Relaxed structures: Zr2TiS2Se4

One point defect at a time was put into Zr2TiS2Se4: Se vacancy (site 2 of 4); Zr-on-Se antisite (site 2 of 4); F interstitial. The perfect cell has 36 atoms. Its lattice was held, and the atoms relaxed.

Zr2TiS2Se4 (P3m1), relaxed in r2SCAN+D3(BJ)-ATM:
{"group": "P3m1", "cell": {"a": 3.677, "c": 18.128}, "sites": [["S", "1b", "1/3", "2/3", 0.2528], ["S", "1c", "2/3", "1/3", 0.7417], ["Se", "1b", "1/3", "2/3", 0.5901], ["Se", "1b", "1/3", "2/3", 0.9075], ["Se", "1c", "2/3", "1/3", 0.0857], ["Se", "1c", "2/3", "1/3", 0.4212], ["Ti", "1a", 0, 0, 0.6736], ["Zr", "1a", 0, 0, 0.3308], ["Zr", "1a", 0, 0, 0.9966]]}

A neutral Se vacancy (site 2 of 4) in Zr2TiS2Se4 (P3m1), 36-atom cell, relaxed in r2SCAN+D3(BJ):
{"group": "P3m1", "cell": {"a": 7.343, "c": 18.017}, "sites": [["S", "1a", 0, 0, 0.2575], ["S", "1b", "1/3", "2/3", 0.7497], ["S", "3d", 0.3343, 0.1672, 0.7464], ["S", "3d", 0.5006, 0.0012, 0.2582], ["Se", "1a", 0, 0, 0.9133], ["Se", "1b", "1/3", "2/3", 0.0928], ["Se", "1b", "1/3", "2/3", 0.4103], ["Se", "3d", 0.0046, 0.5023, 0.5778], ["Se", "3d", 0.3312, 0.1656, 0.4112], ["Se", "3d", 0.3333, 0.1667, 0.0928], ["Se", "3d", 0.5001, 0.0002, 0.9132], ["Ti", "1c", "2/3", "1/3", 0.3284], ["Ti", "3d", 0.1669, 0.3338, 0.3261], ["Zr", "1c", "2/3", "1/3", 0.0033], ["Zr", "1c", "2/3", "1/3", 0.6679], ["Zr", "3d", 0.1666, 0.3333, 0.0032], ["Zr", "3d", 0.1685, 0.337, 0.6712]]}

A neutral Se vacancy (site 2 of 4) in Zr2TiS2Se4 (P3m1), 36-atom cell, relaxed in rVV10:
{"group": "P3m1", "cell": {"a": 7.414, "c": 18.049}, "sites": [["S", "1a", 0, 0, 0.2568], ["S", "1b", "1/3", "2/3", 0.7504], ["S", "3d", 0.332, 0.166, 0.7467], ["S", "3d", 0.5006, 0.0012, 0.2575], ["Se", "1a", 0, 0, 0.9117], ["Se", "1b", "1/3", "2/3", 0.0944], ["Se", "1b", "1/3", "2/3", 0.412], ["Se", "3d", 0.0043, 0.5022, 0.5759], ["Se", "3d", 0.3309, 0.1654, 0.413], ["Se", "3d", 0.3334, 0.1667, 0.0944], ["Se", "3d", 0.5002, 0.0003, 0.9116], ["Ti", "1c", "2/3", "1/3", 0.3287], ["Ti", "3d", 0.1671, 0.3343, 0.3255], ["Zr", "1c", "2/3", "1/3", 0.0035], ["Zr", "1c", "2/3", "1/3", 0.6668], ["Zr", "3d", 0.1666, 0.3332, 0.0032], ["Zr", "3d", 0.1707, 0.3413, 0.6718]]}

A neutral F interstitial in Zr2TiS2Se4 (P3m1), 36-atom cell, relaxed in r2SCAN+D3(BJ):
37
Lattice="7.3431 0 0 -3.6716 6.3593 0 0 0 18.0167" pbc="T T T"
Zr 0 0.001 0.082
Zr -1.834 3.182 0.062
Zr 1.834 3.182 0.062
Zr 0 6.358 0.063
Se 0 2.137 1.675
Se 3.672 2.119 1.681
Se -1.82 5.29 1.675
Se 1.82 5.29 1.675
F 0 0.001 3.729
S 2.052 1.184 4.839
S 5.291 1.184 4.839
S 3.672 3.992 4.841
S 0 4.239 4.849
Ti 0 0.002 5.556
Ti -1.818 3.187 6.129
Ti 1.818 3.187 6.129
Ti 0 6.333 6.131
Se 0 1.999 7.462
Se -1.939 5.361 7.46
Se 1.939 5.361 7.46
Se 3.672 2.121 7.681
Se 0 4.24 10.443
Se 1.834 1.059 10.457
Se 5.51 1.059 10.457
Se 3.672 4.242 10.457
Zr 0 0.001 12.101
Zr 3.672 0 12.089
Zr -1.836 3.18 12.089
Zr 1.836 3.18 12.089
S 0 2.123 13.509
S 3.672 2.12 13.505
S -1.833 5.298 13.509
S 1.833 5.298 13.509
Se 1.83 1.056 16.465
Se 5.513 1.056 16.465
Se 0 4.239 16.451
Se 3.672 4.246 16.465

A neutral F interstitial in Zr2TiS2Se4 (P3m1), 36-atom cell, relaxed in r2SCAN+D3(BJ)-ATM:
37
Lattice="7.3545 0 0 -3.6772 6.3692 0 0 0 18.128" pbc="T T T"
Zr 0 0 0.079
Zr -1.837 3.185 0.062
Zr 1.837 3.185 0.062
Zr 0 6.367 0.061
Se 0 2.139 1.673
Se 3.677 2.123 1.679
Se -1.825 5.3 1.673
Se 1.825 5.3 1.673
F -3.677 6.368 3.761
S 2.053 1.186 4.883
S 5.302 1.186 4.883
S 3.677 3.997 4.883
S 0 4.246 4.893
Ti -3.677 6.368 5.588
Ti -1.821 3.196 6.174
Ti 1.821 3.196 6.174
Ti 0 6.348 6.172
Se 0 2.002 7.5
Se -1.943 5.368 7.5
Se 1.943 5.368 7.5
Se 3.677 2.123 7.725
Se 1.837 1.061 10.529
Se 5.518 1.061 10.529
Se 0 4.246 10.517
Se 3.677 4.248 10.529
Zr 0 0 12.171
Zr 3.677 0 12.161
Zr -1.838 3.185 12.161
Zr 1.838 3.185 12.161
S 0 2.126 13.58
S 3.677 2.123 13.576
S -1.837 5.307 13.579
S 1.837 5.307 13.579
Se 1.834 1.059 16.575
Se 5.521 1.059 16.575
Se 0 4.246 16.561
Se 3.677 4.252 16.575
